Relaxed structures: Sc2AlN3

In Sc2AlN3, one Sc atom in 10 was replaced by Ti, Sn or Pb. All runs used one cell of 30 atoms, in which the atoms and the lattice relaxed.

Ti substituting for Sc in Sc2AlN3 (Immm), 1 in 10, relaxed in PBE (VASP):
30
Lattice="4.6021 2.2186 -4.5992 4.6021 2.2186 4.5992 6.1369 -4.4388 0" pbc="T T T"
N 7.666 0.005 -3.187
Sc 4.601 2.215 -3.064
N 6.084 -2.216 -1.467
Sc 3.073 -0.015 -1.536
Sc 6.137 -0.012 -1.527
Sc 9.205 -0.001 -1.535
Sc 12.272 0.01 -1.527
N 9.201 -2.223 -1.417
N 6.136 2.218 -1.418
N 9.209 2.221 -1.417
Al 4.603 -2.22 -0.009
Al 7.689 -2.226 0.013
N 1.534 0 0.003
N 4.608 0.015 0.003
N 7.723 -0.022 0.047
N 10.686 0.02 0.047
N 13.801 -0.017 0.003
Al 4.609 2.186 -0.002
Al 10.72 2.224 0.013
Al 7.664 2.251 -0.002
N 6.141 -2.225 1.412
N 9.204 -2.157 1.423
N 6.136 2.218 1.42
N 9.206 2.155 1.423
Sc 3.07 0.003 1.536
Sc 6.147 0 1.541
Ti 9.205 -0.001 1.486
Sc 12.262 -0.002 1.541
Sc 10.735 -2.206 3.064
N 7.723 -0.004 3.132

Sn substituting for Sc in Sc2AlN3 (Immm), 1 in 10, relaxed in PBE (VASP):
30
Lattice="4.6253 2.2341 -4.6342 4.6253 2.2341 4.6342 6.1675 -4.4693 0" pbc="T T T"
N 7.709 0.009 -3.204
Sc 10.795 -2.226 -3.088
Sc 9.251 -0.001 -1.558
Sc 3.075 0.012 -1.537
Sc 6.181 0.007 -1.526
Sc 12.321 -0.008 -1.526
N 6.127 -2.235 -1.416
N 9.249 -2.239 -1.435
N 6.167 2.234 -1.428
N 9.253 2.238 -1.435
Al 7.712 -2.256 0
Al 4.626 -2.235 0.022
N 7.705 -0.054 0.004
N 1.542 0 -0.001
N 4.628 0.034 0.002
N 13.873 -0.035 0.002
N 10.796 0.053 0.004
Al 4.644 2.149 -0.014
Al 7.69 2.319 -0.014
Al 10.79 2.254 0
N 6.167 -2.244 1.43
N 9.25 -2.219 1.409
N 6.167 2.234 1.429
N 9.252 2.218 1.409
Sc 3.082 -0.01 1.546
Sc 6.153 0.002 1.543
Sn 9.251 -0.001 1.527
Sc 12.349 -0.003 1.543
Sc 4.634 2.221 3.097
N 7.75 0 3.218

Pb substituting for Sc in Sc2AlN3 (Immm), 1 in 10, relaxed in PBE (VASP):
30
Lattice="4.6383 2.2667 -4.6614 4.6383 2.2667 4.6614 6.2015 -4.5688 0" pbc="T T T"
N 7.719 -0.037 -3.195
Sc 10.821 -2.272 -3.076
Sc 3.113 0.002 -1.566
Sc 9.287 -0.021 -1.552
N 9.266 -2.33 -1.458
Sc 6.198 -0.022 -1.547
Sc 12.376 -0.02 -1.547
N 6.186 2.263 -1.467
N 9.308 2.288 -1.458
N 6.273 -2.314 -1.308
N 10.885 -0.271 -0.085
N 7.688 0.228 -0.085
Al 7.773 -2.532 0.001
Al 4.649 -2.288 0.035
N 1.548 -0.004 0
N 4.65 -0.045 -0.003
N 13.924 0.002 -0.003
Al 4.671 2.254 -0.03
Al 7.701 2.273 -0.03
Al 10.801 2.489 0.001
N 9.282 -2.437 1.403
N 9.291 2.394 1.403
N 6.216 -2.272 1.466
Sc 6.192 -0.002 1.535
Pb 9.287 -0.021 1.528
Sc 12.382 -0.04 1.535
N 6.186 2.263 1.467
Sc 3.114 -0.037 1.586
Sc 4.621 2.258 3.096
N 7.663 0.005 3.353
